Relaxed structures: TaRe3S4Te4

In TaRe3S4Te4, one Ta atom in 4 was replaced by V, In or Sb. All runs used one cell of 48 atoms, in which the atoms and the lattice relaxed.

TaRe3S4Te4 (R3m), relaxed in HSEsol:
{"group": "R3m", "cell": {"a": 6.97, "c": 18.293}, "sites": [["Re", "9b", 0.0722, 0.5361, 0.6332], ["S", "3a", 0, 0, 0.8739], ["S", "9b", 0.0191, 0.5095, 0.3735], ["Ta", "3a", 0, 0, 0.0938], ["Te", "3a", 0, 0, 0.3706], ["Te", "9b", 0.005, 0.5025, 0.8805]]}

V substituting for Ta in TaRe3S4Te4 (R3m), 1 in 4, relaxed in r2SCAN:
{"group": "R3m", "cell": {"a": 14.174, "c": 18.366}, "sites": [["Re", "9b", 0.1013, 0.2025, 0.2989], ["Re", "9b", 0.1294, 0.0647, 0.968], ["Re", "18c", 0.1014, 0.3982, 0.2998], ["S", "3a", 0, 0, 0.8751], ["S", "9b", 0.0845, 0.1691, 0.0439], ["S", "9b", 0.159, 0.0795, 0.7071], ["S", "9b", 0.1669, 0.3338, 0.2068], ["S", "18c", 0.088, 0.4131, 0.0399], ["Ta", "9b", 0.0006, 0.5003, 0.0942], ["Te", "3a", 0, 0, 0.3695], ["Te", "9b", 0, 0.5, 0.3704], ["Te", "9b", 0.0847, 0.1693, 0.547], ["Te", "9b", 0.1607, 0.0803, 0.2108], ["Te", "18c", 0.0848, 0.4163, 0.5474], ["V", "3a", 0, 0, 0.0914]]}

V substituting for Ta in TaRe3S4Te4 (R3m), 1 in 4, relaxed in PBEsol:
{"group": "R3m", "cell": {"a": 14.023, "c": 18.066}, "sites": [["Re", "9b", 0.101, 0.2021, 0.2987], ["Re", "9b", 0.1299, 0.065, 0.9687], ["Re", "18c", 0.1011, 0.3985, 0.2998], ["S", "3a", 0, 0, 0.874], ["S", "9b", 0.0856, 0.1713, 0.0454], ["S", "9b", 0.1566, 0.0783, 0.7074], ["S", "9b", 0.167, 0.3341, 0.2049], ["S", "18c", 0.0894, 0.4121, 0.04], ["Ta", "9b", 0.0006, 0.5003, 0.0952], ["Te", "3a", 0, 0, 0.37], ["Te", "9b", 0.0003, 0.5002, 0.3714], ["Te", "9b", 0.0839, 0.1678, 0.5462], ["Te", "9b", 0.1614, 0.0807, 0.2094], ["Te", "18c", 0.0847, 0.4173, 0.547], ["V", "3a", 0, 0, 0.0932]]}

V substituting for Ta in TaRe3S4Te4 (R3m), 1 in 4, relaxed in HSEsol:
{"group": "R3m", "cell": {"a": 13.912, "c": 18.231}, "sites": [["Re", "9b", 0.1011, 0.2021, 0.2987], ["Re", "9b", 0.13, 0.065, 0.9683], ["Re", "18c", 0.1013, 0.3985, 0.2997], ["S", "3a", 0, 0, 0.8752], ["S", "9b", 0.0853, 0.1706, 0.0442], ["S", "9b", 0.1571, 0.0786, 0.7071], ["S", "9b", 0.167, 0.3341, 0.2064], ["S", "18c", 0.089, 0.4122, 0.0397], ["Ta", "9b", 0.0006, 0.5003, 0.0938], ["Te", "3a", 0, 0, 0.3703], ["Te", "9b", 0.0003, 0.5001, 0.3716], ["Te", "9b", 0.0846, 0.1692, 0.5471], ["Te", "9b", 0.1603, 0.0801, 0.2104], ["Te", "18c", 0.0848, 0.4164, 0.5475], ["V", "3a", 0, 0, 0.0903]]}

V substituting for Ta in TaRe3S4Te4 (R3m), 1 in 4, relaxed in HSE06:
{"group": "R3m", "cell": {"a": 14.032, "c": 18.482}, "sites": [["Re", "9b", 0.1012, 0.2023, 0.2988], ["Re", "9b", 0.1298, 0.0649, 0.9678], ["Re", "18c", 0.1015, 0.3984, 0.2999], ["S", "3a", 0, 0, 0.8759], ["S", "9b", 0.0848, 0.1695, 0.043], ["S", "9b", 0.1584, 0.0792, 0.707], ["S", "9b", 0.167, 0.3341, 0.2077], ["S", "18c", 0.0882, 0.4128, 0.0395], ["Ta", "9b", 0.0007, 0.5003, 0.0933], ["Te", "3a", 0, 0, 0.3699], ["Te", "9b", 0.0001, 0.5001, 0.3709], ["Te", "9b", 0.085, 0.1699, 0.5478], ["Te", "9b", 0.1596, 0.0798, 0.2113], ["Te", "18c", 0.0847, 0.4156, 0.5478], ["V", "3a", 0, 0, 0.0889]]}

In substituting for Ta in TaRe3S4Te4 (R3m), 1 in 4, relaxed in r2SCAN:
{"group": "R3m", "cell": {"a": 14.143, "c": 19.064}, "sites": [["In", "3a", 0, 0, 0.127], ["Re", "9b", 0.1019, 0.2037, 0.3038], ["Re", "9b", 0.1286, 0.0643, 0.9524], ["Re", "18c", 0.1014, 0.3988, 0.3005], ["S", "3a", 0, 0, 0.8616], ["S", "9b", 0.0022, 0.5011, 0.879], ["S", "9b", 0.0775, 0.1551, 0.0318], ["S", "9b", 0.1591, 0.0796, 0.7066], ["S", "18c", 0.0844, 0.41, 0.0413], ["Ta", "9b", 0.167, 0.3341, 0.4266], ["Te", "3a", 0, 0, 0.373], ["Te", "9b", 0.0841, 0.1682, 0.5485], ["Te", "9b", 0.1702, 0.3403, 0.699], ["Te", "9b", 0.1774, 0.0887, 0.2264], ["Te", "18c", 0.08, 0.4092, 0.5442]]}

In substituting for Ta in TaRe3S4Te4 (R3m), 1 in 4, relaxed in PBEsol:
{"group": "R3m", "cell": {"a": 13.992, "c": 18.799}, "sites": [["In", "3a", 0, 0, 0.1273], ["Re", "9b", 0.1015, 0.2031, 0.3042], ["Re", "9b", 0.1293, 0.0647, 0.9519], ["Re", "18c", 0.101, 0.3989, 0.3007], ["S", "3a", 0, 0, 0.8597], ["S", "9b", 0.0025, 0.5013, 0.8778], ["S", "9b", 0.0783, 0.1567, 0.0321], ["S", "9b", 0.1568, 0.0784, 0.7068], ["S", "18c", 0.0853, 0.4086, 0.0418], ["Ta", "9b", 0.167, 0.334, 0.4277], ["Te", "3a", 0, 0, 0.3742], ["Te", "9b", 0.0841, 0.1681, 0.5479], ["Te", "9b", 0.1704, 0.3408, 0.6995], ["Te", "9b", 0.1789, 0.0894, 0.2267], ["Te", "18c", 0.079, 0.4098, 0.5434]]}

In substituting for Ta in TaRe3S4Te4 (R3m), 1 in 4, relaxed in HSEsol:
{"group": "R3m", "cell": {"a": 13.906, "c": 18.859}, "sites": [["In", "3a", 0, 0, 0.1258], ["Re", "9b", 0.1017, 0.2034, 0.3038], ["Re", "9b", 0.1291, 0.0645, 0.9516], ["Re", "18c", 0.1014, 0.3991, 0.301], ["S", "3a", 0, 0, 0.8604], ["S", "9b", 0.0018, 0.5009, 0.8789], ["S", "9b", 0.0781, 0.1562, 0.0313], ["S", "9b", 0.1574, 0.0787, 0.7073], ["S", "18c", 0.0855, 0.4092, 0.0412], ["Ta", "9b", 0.1668, 0.3336, 0.4268], ["Te", "3a", 0, 0, 0.3734], ["Te", "9b", 0.0838, 0.1677, 0.5489], ["Te", "9b", 0.1707, 0.3414, 0.6993], ["Te", "9b", 0.1778, 0.0889, 0.2261], ["Te", "18c", 0.0787, 0.4081, 0.5442]]}

In substituting for Ta in TaRe3S4Te4 (R3m), 1 in 4, relaxed in HSE06:
{"group": "R3m", "cell": {"a": 14.033, "c": 19.09}, "sites": [["In", "3a", 0, 0, 0.1258], ["Re", "9b", 0.1018, 0.2037, 0.3039], ["Re", "9b", 0.1287, 0.0644, 0.9517], ["Re", "18c", 0.1016, 0.3991, 0.3009], ["S", "3a", 0, 0, 0.8614], ["S", "9b", 0.0019, 0.501, 0.8798], ["S", "9b", 0.0775, 0.155, 0.0308], ["S", "9b", 0.1587, 0.0793, 0.707], ["S", "18c", 0.0848, 0.4098, 0.0409], ["Ta", "9b", 0.1669, 0.3337, 0.4262], ["Te", "3a", 0, 0, 0.3726], ["Te", "9b", 0.0839, 0.1679, 0.5494], ["Te", "9b", 0.1706, 0.3412, 0.6984], ["Te", "9b", 0.1771, 0.0885, 0.2267], ["Te", "18c", 0.0791, 0.4077, 0.5446]]}

Sb substituting for Ta in TaRe3S4Te4 (R3m), 1 in 4, relaxed in r2SCAN:
{"group": "R3m", "cell": {"a": 14.218, "c": 18.843}, "sites": [["Re", "9b", 0.1017, 0.2034, 0.3031], ["Re", "9b", 0.1297, 0.0649, 0.9544], ["Re", "18c", 0.1014, 0.3983, 0.2999], ["S", "3a", 0, 0, 0.8635], ["S", "9b", 0.0024, 0.5012, 0.8775], ["S", "9b", 0.0772, 0.1544, 0.0337], ["S", "9b", 0.1594, 0.0797, 0.7057], ["S", "18c", 0.0842, 0.4102, 0.0411], ["Sb", "3a", 0, 0, 0.1326], ["Ta", "9b", 0.1671, 0.3342, 0.4266], ["Te", "3a", 0, 0, 0.3723], ["Te", "9b", 0.0851, 0.1703, 0.5475], ["Te", "9b", 0.1692, 0.3384, 0.6991], ["Te", "9b", 0.1796, 0.0898, 0.226], ["Te", "18c", 0.0821, 0.4123, 0.5441]]}

Sb substituting for Ta in TaRe3S4Te4 (R3m), 1 in 4, relaxed in PBEsol:
{"group": "R3m", "cell": {"a": 14.071, "c": 18.569}, "sites": [["Re", "9b", 0.1014, 0.2029, 0.3035], ["Re", "9b", 0.1303, 0.0652, 0.9537], ["Re", "18c", 0.1011, 0.3986, 0.3001], ["S", "3a", 0, 0, 0.8614], ["S", "9b", 0.0025, 0.5013, 0.8762], ["S", "9b", 0.0779, 0.1558, 0.0341], ["S", "9b", 0.1572, 0.0786, 0.7061], ["S", "18c", 0.0851, 0.4087, 0.0415], ["Sb", "3a", 0, 0, 0.1326], ["Ta", "9b", 0.167, 0.334, 0.4277], ["Te", "3a", 0, 0, 0.3732], ["Te", "9b", 0.0848, 0.1696, 0.547], ["Te", "9b", 0.1694, 0.3387, 0.6995], ["Te", "9b", 0.1818, 0.0909, 0.2264], ["Te", "18c", 0.0809, 0.4125, 0.5434]]}

Sb substituting for Ta in TaRe3S4Te4 (R3m), 1 in 4, relaxed in HSEsol:
{"group": "R3m", "cell": {"a": 13.973, "c": 18.645}, "sites": [["Re", "9b", 0.1015, 0.203, 0.3026], ["Re", "9b", 0.1301, 0.065, 0.955], ["Re", "18c", 0.1012, 0.3985, 0.2997], ["S", "3a", 0, 0, 0.8636], ["S", "9b", 0.0021, 0.5011, 0.8767], ["S", "9b", 0.0776, 0.1552, 0.0351], ["S", "9b", 0.1576, 0.0788, 0.7057], ["S", "18c", 0.0853, 0.4095, 0.0409], ["Sb", "3a", 0, 0, 0.1316], ["Ta", "9b", 0.1671, 0.3341, 0.4263], ["Te", "3a", 0, 0, 0.3725], ["Te", "9b", 0.0847, 0.1694, 0.5471], ["Te", "9b", 0.1693, 0.3385, 0.6999], ["Te", "9b", 0.1805, 0.0903, 0.2256], ["Te", "18c", 0.0823, 0.4121, 0.5445]]}

Sb substituting for Ta in TaRe3S4Te4 (R3m), 1 in 4, relaxed in HSE06:
{"group": "R3m", "cell": {"a": 14.102, "c": 18.861}, "sites": [["Re", "9b", 0.1016, 0.2031, 0.3026], ["Re", "9b", 0.1297, 0.0649, 0.9552], ["Re", "18c", 0.1012, 0.3983, 0.2996], ["S", "3a", 0, 0, 0.8648], ["S", "9b", 0.0023, 0.5011, 0.8776], ["S", "9b", 0.0771, 0.1542, 0.0346], ["S", "9b", 0.159, 0.0795, 0.7052], ["S", "18c", 0.0847, 0.4103, 0.0406], ["Sb", "3a", 0, 0, 0.1318], ["Ta", "9b", 0.1671, 0.3342, 0.4258], ["Te", "3a", 0, 0, 0.3718], ["Te", "9b", 0.085, 0.1701, 0.5476], ["Te", "9b", 0.1692, 0.3384, 0.699], ["Te", "9b", 0.1794, 0.0897, 0.2259], ["Te", "18c", 0.0828, 0.412, 0.5449]]}
